Relaxed structures: KAs

Films of KAs with (001) faces were cut to different thicknesses. Each has the bulk's composition, and bare surfaces. The in-plane lattice was held at the bulk's, and all atoms relaxed.

KAs (P212121), relaxed in HSE06:
{"group": "P2_12_12_1", "cell": {"a": 6.444, "b": 6.767, "c": 11.687}, "sites": [["As", "4a", 0.0936, 0.5662, 0.5326], ["As", "4a", 0.1672, 0.1808, 0.1105], ["K", "4a", 0.1, 0.1071, 0.4182], ["K", "4a", 0.166, 0.3524, 0.7884]]}

KAs (P212121), relaxed in PBEsol:
{"group": "P2_12_12_1", "cell": {"a": 6.428, "b": 6.64, "c": 11.518}, "sites": [["As", "4a", 0.0925, 0.5636, 0.533], ["As", "4a", 0.1691, 0.178, 0.1132], ["K", "4a", 0.0981, 0.1062, 0.418], ["K", "4a", 0.168, 0.3502, 0.7877]]}

KAs (P212121), relaxed in r2SCAN+D3(BJ):
{"group": "P2_12_12_1", "cell": {"a": 6.385, "b": 6.599, "c": 11.481}, "sites": [["As", "4a", 0.0919, 0.5629, 0.5314], ["As", "4a", 0.1728, 0.1771, 0.1144], ["K", "4a", 0.0962, 0.1076, 0.4169], ["K", "4a", 0.1714, 0.342, 0.7835]]}

The (001) surface of KAs (P212121), 5.8 Å film, relaxed in HSE06:
8
Lattice="6.4428 0 0 0 6.7697 0 0 0 17.8901" pbc="T T F"
K 5.453 4.321 6.61
As 2.209 4.624 7.653
K 3.709 0.729 8.117
As 0.572 6.343 8.497
As 3.793 3.811 9.393
K 0.487 2.656 9.773
As 5.43 5.531 10.237
K 2.231 5.833 11.28

The (001) surface of KAs (P212121), 5.8 Å film, relaxed in PBEsol:
8
Lattice="6.4281 0 0 0 6.6396 0 0 0 17.8901" pbc="T T F"
K 5.45 4.182 6.666
As 2.211 4.486 7.663
K 3.681 0.713 8.079
As 0.573 6.24 8.462
As 3.787 3.72 9.428
K 0.467 2.607 9.812
As 5.425 5.473 10.227
K 2.236 5.778 11.224

The (001) surface of KAs (P212121), 5.8 Å film, relaxed in r2SCAN:
8
Lattice="6.4426 0 0 0 6.7001 0 0 0 17.8901" pbc="T T F"
K 5.466 4.21 6.628
As 2.217 4.528 7.662
K 3.685 0.728 8.067
As 0.573 6.285 8.464
As 3.795 3.765 9.426
K 0.464 2.622 9.823
As 5.438 5.522 10.228
K 2.245 5.84 11.262

The (001) surface of KAs (P212121), 5.8 Å film, relaxed in r2SCAN+D3(BJ):
8
Lattice="6.3859 0 0 0 6.598 0 0 0 17.8901" pbc="T T F"
K 5.431 4.056 6.648
As 2.203 4.414 7.673
K 3.64 0.727 8.005
As 0.562 6.196 8.421
As 3.755 3.701 9.469
K 0.447 2.572 9.885
As 5.396 5.483 10.217
K 2.238 5.842 11.243

The (001) surface of KAs (P212121), 11.5 Å film, relaxed in HSE06:
16
Lattice="6.4428 0 0 0 6.7697 0 0 0 23.6491" pbc="T T F"
K 5.479 4.292 6.565
As 2.183 4.634 7.606
K 3.698 0.728 8.056
As 0.564 6.346 8.462
As 3.812 3.838 9.307
K 0.634 2.663 9.848
As 5.381 5.56 10.187
K 2.13 5.788 11.351
K 4.313 2.403 12.298
As 1.061 2.175 13.462
K 5.809 6.048 13.801
As 2.631 0.453 14.342
As 5.879 2.961 15.187
K 2.745 4.112 15.593
As 4.26 1.249 16.043
K 0.964 0.908 17.084

The (001) surface of KAs (P212121), 11.5 Å film, relaxed in PBEsol:
16
Lattice="6.4281 0 0 0 6.6396 0 0 0 23.6491" pbc="T T F"
K 5.474 4.177 6.649
As 2.176 4.52 7.646
K 3.672 0.713 8.094
As 0.56 6.249 8.487
As 3.803 3.752 9.359
K 0.624 2.619 9.899
As 5.366 5.492 10.233
K 2.115 5.676 11.353
K 4.313 2.356 12.296
As 1.062 2.172 13.416
K 5.804 5.939 13.75
As 2.625 0.432 14.29
As 5.868 2.929 15.162
K 2.756 4.033 15.555
As 4.252 1.2 16.003
K 0.954 0.857 17

The (001) surface of KAs (P212121), 11.5 Å film, relaxed in r2SCAN:
16
Lattice="6.4426 0 0 0 6.7001 0 0 0 23.6491" pbc="T T F"
K 5.478 4.215 6.581
As 2.175 4.563 7.616
K 3.67 0.729 8.049
As 0.555 6.295 8.463
As 3.804 3.795 9.329
K 0.616 2.639 9.88
As 5.367 5.536 10.206
K 2.113 5.729 11.36
K 4.33 2.379 12.289
As 1.075 2.186 13.443
K 5.827 5.989 13.769
As 2.639 0.445 14.32
As 5.887 2.945 15.186
K 2.772 4.079 15.6
As 4.268 1.213 16.033
K 0.965 0.865 17.068

The (001) surface of KAs (P212121), 11.5 Å film, relaxed in r2SCAN+D3(BJ):
16
Lattice="6.3859 0 0 0 6.598 0 0 0 23.6491" pbc="T T F"
K 5.43 4.1 6.602
As 2.151 4.47 7.632
K 3.625 0.732 8.039
As 0.54 6.214 8.461
As 3.766 3.734 9.36
K 0.6 2.595 9.922
As 5.312 5.486 10.222
K 2.086 5.659 11.363
K 4.3 2.36 12.286
As 1.074 2.187 13.427
K 5.786 5.894 13.727
As 2.62 0.435 14.289
As 5.846 2.915 15.188
K 2.761 4.031 15.61
As 4.235 1.171 16.017
K 0.956 0.801 17.047

The (001) surface of KAs (P212121), 17.3 Å film, relaxed in HSE06:
24
Lattice="6.4428 0 0 0 6.7697 0 0 0 29.408" pbc="T T F"
K 5.484 4.3 6.521
As 2.187 4.641 7.562
K 3.703 0.733 8.013
As 0.57 6.352 8.421
As 3.816 3.844 9.26
K 0.636 2.668 9.803
As 5.386 5.564 10.144
K 2.136 5.786 11.318
K 4.295 2.404 12.246
As 1.08 2.164 13.415
K 5.799 6.045 13.742
As 2.623 0.449 14.315
As 5.844 2.936 15.093
K 2.578 4.109 15.666
As 4.301 1.221 15.993
K 1.074 0.981 17.162
K 5.357 4.368 18.09
As 2.165 4.59 19.264
K 3.857 0.717 19.605
As 0.595 6.311 20.148
As 3.791 3.802 20.987
K 0.481 2.652 21.395
As 5.408 5.514 21.846
K 2.262 5.854 22.887

The (001) surface of KAs (P212121), 17.3 Å film, relaxed in PBEsol:
24
Lattice="6.4281 0 0 0 6.6396 0 0 0 29.408" pbc="T T F"
K 5.475 4.19 6.645
As 2.177 4.53 7.643
K 3.674 0.721 8.095
As 0.563 6.257 8.489
As 3.804 3.761 9.354
K 0.624 2.627 9.89
As 5.369 5.497 10.233
K 2.119 5.675 11.366
K 4.301 2.344 12.276
As 1.092 2.143 13.403
K 5.802 5.933 13.753
As 2.627 0.422 14.314
As 5.841 2.898 15.094
K 2.588 4.027 15.655
As 4.306 1.177 16.005
K 1.087 0.976 17.132
K 5.333 4.284 18.042
As 2.155 4.462 19.175
K 3.838 0.693 19.518
As 0.59 6.199 20.054
As 3.777 3.703 20.919
K 0.46 2.599 21.313
As 5.391 5.429 21.765
K 2.261 5.77 22.763

The (001) surface of KAs (P212121), 17.3 Å film, relaxed in r2SCAN:
24
Lattice="6.4426 0 0 0 6.7001 0 0 0 29.408" pbc="T T F"
K 5.482 4.229 6.551
As 2.179 4.572 7.585
K 3.676 0.735 8.024
As 0.562 6.302 8.44
As 3.809 3.802 9.297
K 0.62 2.646 9.845
As 5.373 5.54 10.179
K 2.119 5.722 11.348
K 4.322 2.355 12.239
As 1.107 2.154 13.401
K 5.824 5.983 13.742
As 2.64 0.434 14.32
As 5.861 2.916 15.088
K 2.603 4.067 15.666
As 4.328 1.196 16.007
K 1.1 0.996 17.169
K 5.34 4.328 18.06
As 2.151 4.51 19.229
K 3.842 0.704 19.563
As 0.587 6.248 20.111
As 3.783 3.748 20.968
K 0.455 2.615 21.384
As 5.4 5.478 21.823
K 2.261 5.821 22.857

The (001) surface of KAs (P212121), 17.3 Å film, relaxed in r2SCAN+D3(BJ):
24
Lattice="6.3859 0 0 0 6.598 0 0 0 29.408" pbc="T T F"
K 5.436 4.119 6.601
As 2.157 4.482 7.632
K 3.633 0.739 8.046
As 0.55 6.223 8.472
As 3.773 3.743 9.357
K 0.608 2.604 9.914
As 5.318 5.491 10.229
K 2.09 5.638 11.389
K 4.296 2.3 12.244
As 1.113 2.14 13.395
K 5.784 5.886 13.737
As 2.621 0.414 14.327
As 5.814 2.885 15.081
K 2.592 4.011 15.671
As 4.306 1.16 16.013
K 1.103 0.999 17.164
K 5.283 4.259 18.019
As 2.125 4.406 19.179
K 3.801 0.695 19.494
As 0.58 6.154 20.051
As 3.743 3.674 20.936
K 0.44 2.56 21.362
As 5.35 5.415 21.776
K 2.243 5.778 22.807
